Relaxed structures: InGaAlN3

In InGaAlN3, every Ga atom was replaced by B, Sc, As or Y. Each began in the structure of InGaAlN3, and the atoms and the lattice relaxed within its symmetry.

InGaAlN3 (P21), relaxed in PBE (SIESTA):
{"group": "P2_1", "cell": {"a": 5.738, "b": 5.345, "c": 5.741, "beta": 119.84}, "sites": [["Al", "2a", 0.0062, 0.4926, 0.3423], ["Ga", "2a", 0.3327, 0.9921, 0.3427], ["In", "2a", 0.3212, 0.4883, 0.9959], ["N", "2a", 0.0284, 0.8504, 0.3714], ["N", "2a", 0.2988, 0.9009, 0.9922], ["N", "2a", 0.3248, 0.3637, 0.3603]]}

InBAlN3 (P21), relaxed in PBE (SIESTA):
{"group": "P2_1", "cell": {"a": 5.374, "b": 4.9, "c": 5.377, "beta": 119.75}, "sites": [["Al", "2a", 0.3437, 0.9918, 0.3224], ["B", "2a", 0.3581, 0.4871, 0.0117], ["In", "2a", 0.0099, 0.9795, 0.6873], ["N", "2a", 0.0384, 0.4281, 0.746], ["N", "2a", 0.3833, 0.3762, 0.3032], ["N", "2a", 0.4096, 0.8254, 0.039]]}

InScAlN3 (P21), relaxed in PBE (SIESTA):
{"group": "P2_1", "cell": {"a": 5.933, "b": 5.353, "c": 5.937, "beta": 119.84}, "sites": [["Al", "2a", 0.344, 0.5093, 0.0019], ["In", "2a", 0.007, 0.0153, 0.6768], ["N", "2a", 0.0234, 0.6007, 0.7003], ["N", "2a", 0.3482, 0.6196, 0.3125], ["N", "2a", 0.3665, 0.1516, 0.0092], ["Sc", "2a", 0.335, 0.0154, 0.3255]]}

InAsAlN3 (P21), relaxed in PBE (SIESTA):
{"group": "P2_1", "cell": {"a": 5.521, "b": 5.964, "c": 5.689, "beta": 119.02}, "sites": [["Al", "2a", 0.0301, 0.5145, 0.6643], ["As", "2a", 0.2741, 0.9999, 0.983], ["In", "2a", 0.3511, 0.5069, 0.332], ["N", "2a", 0.0093, 0.6866, 0.3646], ["N", "2a", 0.2806, 0.1377, 0.3089], ["N", "2a", 0.3781, 0.5664, 0.9704]]}

InYAlN3 (P21), relaxed in PBE (SIESTA):
{"group": "P2_1", "cell": {"a": 6.116, "b": 5.416, "c": 6.12, "beta": 119.63}, "sites": [["Al", "2a", 0.3459, 0.9898, 0.0013], ["In", "2a", 0.3409, 0.483, 0.3291], ["N", "2a", 0.0321, 0.9068, 0.7007], ["N", "2a", 0.3413, 0.8911, 0.2996], ["N", "2a", 0.3811, 0.3408, 0.0163], ["Y", "2a", 0.0148, 0.4765, 0.6878]]}

InScAlN3 (P21), held on the lattice of InGaAlN3, relaxed in PBEsol (VASP):
{"group": "P2_1", "cell": {"a": 5.662, "b": 5.274, "c": 5.667, "beta": 119.87}, "sites": [["Al", "2a", 0.0018, 0.4917, 0.3432], ["In", "2a", 0.3232, 0.491, 0.9931], ["N", "2a", 0.0052, 0.8436, 0.3647], ["N", "2a", 0.3025, 0.8946, 0.9768], ["N", "2a", 0.3118, 0.379, 0.3443], ["Sc", "2a", 0.3249, 0.9881, 0.3357]]}

InScAlN3 (P21), held on the lattice of InGaAlN3, relaxed in PBE (SIESTA):
{"group": "P2_1", "cell": {"a": 5.738, "b": 5.344, "c": 5.741, "beta": 119.84}, "sites": [["Al", "2a", 0.002, 0.4916, 0.3432], ["In", "2a", 0.3223, 0.4904, 0.992], ["N", "2a", 0.0084, 0.8427, 0.3673], ["N", "2a", 0.3005, 0.8963, 0.9781], ["N", "2a", 0.3125, 0.378, 0.3467], ["Sc", "2a", 0.3251, 0.989, 0.3368]]}
